Relaxed structures: Fe3Ni2

Films of Fe3Ni2 were cut with (0001) or (10-11) faces. Each has the bulk's composition, and bare surfaces. Indices refer to the conventional cell of the ordered crystal (R-3m). On the cubic axes of the simpler crystal in which Fe and Ni aren't told apart, (0001) is of the type {111} and (10-11) is of the type {411}. The in-plane lattice was held at the bulk's, and all atoms relaxed.

Fe3Ni2 (R-3m), spin-polarized, relaxed in WC (SIESTA):
{"group": "R-3m", "cell": {"a": 3.984, "c": 12.153}, "sites": [["Fe", "3b", 0, 0, 0.5], ["Fe", "6c", 0, 0, 0.303], ["Ni", "6c", 0, 0, 0.1034]]}

The (0001) surface of Fe3Ni2 (R-3m), 8.1 Å film, spin-polarized, relaxed in WC (SIESTA):
10
Lattice="3.9842 0 0 -1.9921 3.4504 0 0 0 20.3395" pbc="T T F"
Fe 0 2.3 6.651
Ni 0 0 7.528
Fe 1.992 1.15 7.92
Ni 0 2.3 8.942
Fe 0 0 9.901
Fe 1.992 1.15 10.439
Ni 0 2.3 11.397
Fe 0 0 12.42
Ni 1.992 1.15 12.811
Fe 0 2.3 13.689

The (10-11) surface of Fe3Ni2 (R-3m), 9.9 Å film, spin-polarized, relaxed in PBEsol (Quantum ESPRESSO):
15
Lattice="3.9718 0 0 -1.9859 4.1931 0 0 0 22.2343" pbc="T T F"
Ni 1.986 3.156 6.666
Fe 1.986 0.724 7.115
Fe 0 2.503 7.717
Fe 0 0.308 8.5
Ni 1.986 2.144 9.129
Ni 0 3.907 9.745
Fe 0 1.639 10.499
Fe 1.986 3.506 11.117
Fe 1.986 1.18 11.735
Ni 0 3.106 12.489
Ni 0 0.675 13.105
Fe 1.986 2.512 13.734
Fe 1.986 0.317 14.517
Fe 0 2.095 15.12
Ni 1.986 3.857 15.569

The (10-11) surface of Fe3Ni2 (R-3m), 9.9 Å film, spin-polarized, relaxed in WC (SIESTA):
15
Lattice="3.9842 0 0 -1.9921 4.2113 0 0 0 22.2343" pbc="T T F"
Ni 1.992 3.16 6.689
Fe 1.992 0.707 7.115
Fe 0 2.503 7.711
Fe 0 0.311 8.503
Ni 1.992 2.158 9.121
Ni 0 3.922 9.748
Fe 0 1.644 10.497
Fe 1.992 3.522 11.117
Fe 1.992 1.188 11.738
Ni 0 3.122 12.486
Ni 0 0.674 13.114
Fe 1.992 2.521 13.731
Fe 1.992 0.329 14.524
Fe 0 2.125 15.12
Ni 1.992 3.883 15.545
